Trigonal NaAsNF from first principles

This crystal was built from NaAsNCl (R3m; itself made from NaBiS2 by substitution) by replacing Cl by F.

Method
Structure relaxed by r2SCAN in the program VASP. Relaxed separately: PBEsol (VASP) and the machine-learned potential PET-MAD-S 1.6.

Computing times, on virtual CPUs of a shared server
Method | k-points | One run
r2SCAN (VASP) | 10×10×10 | 2.7 min on 1 CPU
PBEsol (VASP) | 10×10×10 | 57 s on 1 CPU
r2SCAN+D3(BJ) (VASP) | 10×10×10 | 4.5 min on 1 CPU
PET-MAD-S 1.6 | n/a | under 1 s on 1 CPU
One run is the wall time to compute the 4-atom cell from scratch, at fixed geometry with those k-points, plus any analysis of its bands, orbitals and charges, which differs between methods.

Structure
The crystal is trigonal (R3m). Its primitive cell in POSCAR format:
NaAsNF
1.0
-3.1076 0 0
1.5538 -2.6912 0
1.5538 0.8971 6.1655
N Na F As
1 1 1 1
Direct
0.5261 0.263 0.7891
0.9819 0.491 0.4729
0.5267 0.7633 0.29
0.9653 0.9827 0.948

Na has 3 F at 2.12 Å; As has 3 N at 2.04 Å.

Properties
Band gap (eV): r2SCAN gives 1.74, PBEsol gives 1.46
Formation energy (eV/atom): r2SCAN gives −1.016, PBEsol gives −0.936, PET-MAD-S 1.6 gives −1.014
Volume per atom (Å³): r2SCAN gives 12.89, PBEsol gives 12.80, PET-MAD-S 1.6 gives 12.85
Bulk modulus (GPa): PET-MAD-S 1.6 gives 70
Harmonic-mean electron mass (m_e): r2SCAN gives 0.585, PBEsol gives 0.586
Harmonic-mean hole mass (m_e): r2SCAN gives 1.30, PBEsol gives 1.25

In r2SCAN the gap is indirect; the valence edge is mainly N p and F p; the conduction edge is mainly As p and N p.

Stability
At 0 K, PET-MAD-S 1.6 finds no imaginary vibration in a supercell of 16 atoms.